Relaxed structures: Na2InAlSe4

In Na2InAlSe4, every Se atom was replaced by S or Te. Each began in the structure of Na2InAlSe4, and the atoms and the lattice relaxed within its symmetry.

Na2InAlSe4 (I-4), relaxed in PBEsol (VASP):
{"group": "I-4", "cell": {"a": 6.716, "c": 9.854}, "sites": [["Al", "2c", 0, 0.5, 0.25], ["In", "2b", 0, 0, 0.5], ["Na", "2a", 0, 0, 0], ["Na", "2d", 0, 0.5, 0.75], ["Se", "8g", 0.2026, 0.2633, 0.3672]]}

Na2InAlSe4 (I-4), relaxed in vdW-DF3-opt2 (Quantum ESPRESSO):
{"group": "I-4", "cell": {"a": 6.727, "c": 9.932}, "sites": [["Al", "2c", 0, 0.5, 0.25], ["In", "2b", 0, 0, 0.5], ["Na", "2a", 0, 0, 0], ["Na", "2d", 0, 0.5, 0.75], ["Se", "8g", 0.2049, 0.2643, 0.3672]]}

Na2InAlSe4 (I-4), relaxed in WC (SIESTA):
{"group": "I-4", "cell": {"a": 6.799, "c": 9.689}, "sites": [["Al", "2c", 0, 0.5, 0.25], ["In", "2b", 0, 0, 0.5], ["Na", "2a", 0, 0, 0], ["Na", "2d", 0, 0.5, 0.75], ["Se", "8g", 0.204, 0.2634, 0.3668]]}

Na2InAlS4 (I-4), relaxed in PBEsol (VASP):
{"group": "I-4", "cell": {"a": 6.397, "c": 9.416}, "sites": [["Al", "2c", 0, 0.5, 0.25], ["In", "2b", 0, 0, 0.5], ["Na", "2a", 0, 0, 0], ["Na", "2d", 0, 0.5, 0.75], ["S", "8g", 0.1986, 0.2649, 0.367]]}

Na2InAlS4 (I-4), relaxed in vdW-DF3-opt2 (Quantum ESPRESSO):
{"group": "I-4", "cell": {"a": 6.415, "c": 9.43}, "sites": [["Al", "2c", 0, 0.5, 0.25], ["In", "2b", 0, 0, 0.5], ["Na", "2a", 0, 0, 0], ["Na", "2d", 0, 0.5, 0.75], ["S", "8g", 0.2009, 0.2659, 0.3669]]}

Na2InAlS4 (I-4), relaxed in HSE06 (VASP):
{"group": "I-4", "cell": {"a": 6.33, "c": 9.85}, "sites": [["Al", "2c", 0, 0.5, 0.25], ["In", "2b", 0, 0, 0.5], ["Na", "2a", 0, 0, 0], ["Na", "2d", 0, 0.5, 0.75], ["S", "8g", 0.1963, 0.2655, 0.3674]]}

Na2InAlTe4 (I-4), relaxed in vdW-DF3-opt2 (Quantum ESPRESSO):
{"group": "I-4", "cell": {"a": 7.229, "c": 10.914}, "sites": [["Al", "2c", 0, 0.5, 0.25], ["In", "2b", 0, 0, 0.5], ["Na", "2a", 0, 0, 0], ["Na", "2d", 0, 0.5, 0.75], ["Te", "8g", 0.2089, 0.2618, 0.3683]]}

Na2InAlTe4 (I-4), relaxed in r2SCAN (GPAW):
{"group": "I-4", "cell": {"a": 7.194, "c": 11.111}, "sites": [["Al", "2c", 0, 0.5, 0.25], ["In", "2b", 0, 0, 0.5], ["Na", "2a", 0, 0, 0], ["Na", "2d", 0, 0.5, 0.75], ["Te", "8g", 0.2046, 0.2614, 0.3688]]}

Na2InAlTe4 (I-4), relaxed in HSE06 (VASP):
{"group": "I-4", "cell": {"a": 7.134, "c": 11.396}, "sites": [["Al", "2c", 0, 0.5, 0.25], ["In", "2b", 0, 0, 0.5], ["Na", "2a", 0, 0, 0], ["Na", "2d", 0, 0.5, 0.75], ["Te", "8g", 0.2039, 0.2615, 0.3688]]}

Na2InAlTe4 (I-4), relaxed in WC (SIESTA):
{"group": "I-4", "cell": {"a": 7.299, "c": 10.602}, "sites": [["Al", "2c", 0, 0.5, 0.25], ["In", "2b", 0, 0, 0.5], ["Na", "2a", 0, 0, 0], ["Na", "2d", 0, 0.5, 0.75], ["Te", "8g", 0.2071, 0.261, 0.3679]]}

Na2InAlS4 (I-4), held on the lattice of Na2InAlSe4, relaxed in PBEsol (VASP):
{"group": "I-4", "cell": {"a": 6.716, "c": 9.854}, "sites": [["Al", "2c", 0, 0.5, 0.25], ["In", "2b", 0, 0, 0.5], ["Na", "2a", 0, 0, 0], ["Na", "2d", 0, 0.5, 0.75], ["S", "8g", 0.1801, 0.2654, 0.3681]]}

Na2InAlS4 (I-4), held on the lattice of Na2InAlSe4, relaxed in vdW-DF3-opt2 (Quantum ESPRESSO):
{"group": "I-4", "cell": {"a": 6.727, "c": 9.933}, "sites": [["Al", "2c", 0, 0.5, 0.25], ["In", "2b", 0, 0, 0.5], ["Na", "2a", 0, 0, 0], ["Na", "2d", 0, 0.5, 0.75], ["S", "8g", 0.1832, 0.2666, 0.368]]}

Na2InAlS4 (I-4), held on the lattice of Na2InAlSe4, relaxed in r2SCAN (GPAW):
{"group": "I-4", "cell": {"a": 6.694, "c": 10.062}, "sites": [["Al", "2c", 0, 0.5, 0.25], ["In", "2b", 0, 0, 0.5], ["Na", "2a", 0, 0, 0], ["Na", "2d", 0, 0.5, 0.75], ["S", "8g", 0.1794, 0.266, 0.3683]]}

Na2InAlS4 (I-4), held on the lattice of Na2InAlSe4, relaxed in HSE06 (VASP):
{"group": "I-4", "cell": {"a": 6.634, "c": 10.35}, "sites": [["Al", "2c", 0, 0.5, 0.25], ["In", "2b", 0, 0, 0.5], ["Na", "2a", 0, 0, 0], ["Na", "2d", 0, 0.5, 0.75], ["S", "8g", 0.1779, 0.2655, 0.368]]}
